Relaxed structures: HfZr3O8

Biaxial strain was applied to HfZr3O8 in the (010) plane. Positive strain is tensile. Indices refer to the conventional cell of the ordered crystal (Amm2). On the tetragonal axes of the simpler crystal in which Zr and Hf aren't told apart, (010) is of the type {100}. The atoms and the rest of the lattice relaxed, so that the only stress is the imposed one.

HfZr3O8 (Amm2), -1% biaxial strain in the (010) plane, relaxed in r2SCAN (VASP):
{"group": "Amm2", "cell": {"a": 3.557, "b": 7.24, "c": 10.321}, "sites": [["Hf", "2b", 0.5, 0, 0.4999], ["O", "2a", 0, 0, 0.1017], ["O", "2a", 0, 0, 0.351], ["O", "2a", 0, 0, 0.599], ["O", "2a", 0, 0, 0.8504], ["O", "4e", 0.5, 0.2475, 0.6485], ["O", "4e", 0.5, 0.2481, 0.4005], ["Zr", "2b", 0.5, 0, 0.9989], ["Zr", "4d", 0, 0.2496, 0.2506]]}

HfZr3O8 (Amm2), -1% biaxial strain in the (010) plane, relaxed in PBEsol (VASP):
{"group": "Amm2", "cell": {"a": 3.543, "b": 7.212, "c": 10.224}, "sites": [["Hf", "2b", 0.5, 0, 0.4999], ["O", "2a", 0, 0, 0.1042], ["O", "2a", 0, 0, 0.3535], ["O", "2a", 0, 0, 0.6021], ["O", "2a", 0, 0, 0.8527], ["O", "4e", 0.5, 0.2477, 0.6459], ["O", "4e", 0.5, 0.2485, 0.398], ["Zr", "2b", 0.5, 0, 0.999], ["Zr", "4d", 0, 0.2497, 0.2505]]}

HfZr3O8 (Amm2), -0.5% biaxial strain in the (010) plane, relaxed in r2SCAN (VASP):
{"group": "Amm2", "cell": {"a": 3.575, "b": 7.212, "c": 10.374}, "sites": [["Hf", "2b", 0.5, 0, 0.5003], ["O", "2a", 0, 0, 0.1005], ["O", "2a", 0, 0, 0.3503], ["O", "2a", 0, 0, 0.5978], ["O", "2a", 0, 0, 0.8498], ["O", "4e", 0.5, 0.2473, 0.6496], ["O", "4e", 0.5, 0.2481, 0.4012], ["Zr", "2b", 0.5, 0, 0.9991], ["Zr", "4d", 0, 0.2496, 0.2503]]}

HfZr3O8 (Amm2), -0.5% biaxial strain in the (010) plane, relaxed in PBEsol (VASP):
{"group": "Amm2", "cell": {"a": 3.561, "b": 7.184, "c": 10.276}, "sites": [["Hf", "2b", 0.5, 0, 0.5003], ["O", "2a", 0, 0, 0.103], ["O", "2a", 0, 0, 0.3528], ["O", "2a", 0, 0, 0.6008], ["O", "2a", 0, 0, 0.8521], ["O", "4e", 0.5, 0.2476, 0.6471], ["O", "4e", 0.5, 0.2485, 0.3986], ["Zr", "2b", 0.5, 0, 0.9992], ["Zr", "4d", 0, 0.2497, 0.2503]]}

HfZr3O8 (Amm2), +0.5% biaxial strain in the (010) plane, relaxed in r2SCAN (VASP):
{"group": "Amm2", "cell": {"a": 3.611, "b": 7.156, "c": 10.478}, "sites": [["Hf", "2b", 0.5, 0, 0.5012], ["O", "2a", 0, 0, 0.0984], ["O", "2a", 0, 0, 0.3488], ["O", "2a", 0, 0, 0.5957], ["O", "2a", 0, 0, 0.8485], ["O", "4e", 0.5, 0.2471, 0.6516], ["O", "4e", 0.5, 0.248, 0.4026], ["Zr", "2b", 0.5, 0, 0.9996], ["Zr", "4d", 0, 0.2495, 0.2496]]}

HfZr3O8 (Amm2), +0.5% biaxial strain in the (010) plane, relaxed in PBEsol (VASP):
{"group": "Amm2", "cell": {"a": 3.596, "b": 7.127, "c": 10.379}, "sites": [["Hf", "2b", 0.5, 0, 0.5011], ["O", "2a", 0, 0, 0.1007], ["O", "2a", 0, 0, 0.3513], ["O", "2a", 0, 0, 0.5985], ["O", "2a", 0, 0, 0.8508], ["O", "4e", 0.5, 0.2474, 0.6493], ["O", "4e", 0.5, 0.2484, 0.4], ["Zr", "2b", 0.5, 0, 0.9997], ["Zr", "4d", 0, 0.2496, 0.2497]]}

HfZr3O8 (Amm2), +1% biaxial strain in the (010) plane, relaxed in r2SCAN (VASP):
{"group": "Amm2", "cell": {"a": 3.629, "b": 7.128, "c": 10.53}, "sites": [["Hf", "2b", 0.5, 0, 0.5018], ["O", "2a", 0, 0, 0.0975], ["O", "2a", 0, 0, 0.348], ["O", "2a", 0, 0, 0.5948], ["O", "2a", 0, 0, 0.8479], ["O", "4e", 0.5, 0.2469, 0.6526], ["O", "4e", 0.5, 0.2479, 0.4033], ["Zr", "2b", 0.5, 0, 0.9999], ["Zr", "4d", 0, 0.2495, 0.2493]]}

HfZr3O8 (Amm2), +1% biaxial strain in the (010) plane, relaxed in PBEsol (VASP):
{"group": "Amm2", "cell": {"a": 3.614, "b": 7.1, "c": 10.431}, "sites": [["Hf", "2b", 0.5, 0, 0.5016], ["O", "2a", 0, 0, 0.0996], ["O", "2a", 0, 0, 0.3506], ["O", "2a", 0, 0, 0.5974], ["O", "2a", 0, 0, 0.8502], ["O", "4e", 0.5, 0.2472, 0.6503], ["O", "4e", 0.5, 0.2484, 0.4007], ["Zr", "2b", 0.5, 0, 0.9999], ["Zr", "4d", 0, 0.2496, 0.2494]]}

HfZr3O8 (Amm2), +1% biaxial strain in the (010) plane, other dimensions held, relaxed in r2SCAN (VASP):
{"group": "Amm2", "cell": {"a": 3.629, "b": 7.183, "c": 10.53}, "sites": [["Hf", "2b", 0.5, 0, 0.5014], ["O", "2a", 0, 0, 0.0971], ["O", "2a", 0, 0, 0.3473], ["O", "2a", 0, 0, 0.5944], ["O", "2a", 0, 0, 0.8472], ["O", "4e", 0.5, 0.2469, 0.653], ["O", "4e", 0.5, 0.2479, 0.4039], ["Zr", "2b", 0.5, 0, 0.9996], ["Zr", "4d", 0, 0.2495, 0.2496]]}

HfZr3O8 (Amm2), +1% biaxial strain in the (010) plane, other dimensions held, relaxed in PBEsol (VASP):
{"group": "Amm2", "cell": {"a": 3.614, "b": 7.155, "c": 10.431}, "sites": [["Hf", "2b", 0.5, 0, 0.5012], ["O", "2a", 0, 0, 0.0993], ["O", "2a", 0, 0, 0.3498], ["O", "2a", 0, 0, 0.5971], ["O", "2a", 0, 0, 0.8494], ["O", "4e", 0.5, 0.2472, 0.6507], ["O", "4e", 0.5, 0.2484, 0.4014], ["Zr", "2b", 0.5, 0, 0.9997], ["Zr", "4d", 0, 0.2496, 0.2496]]}
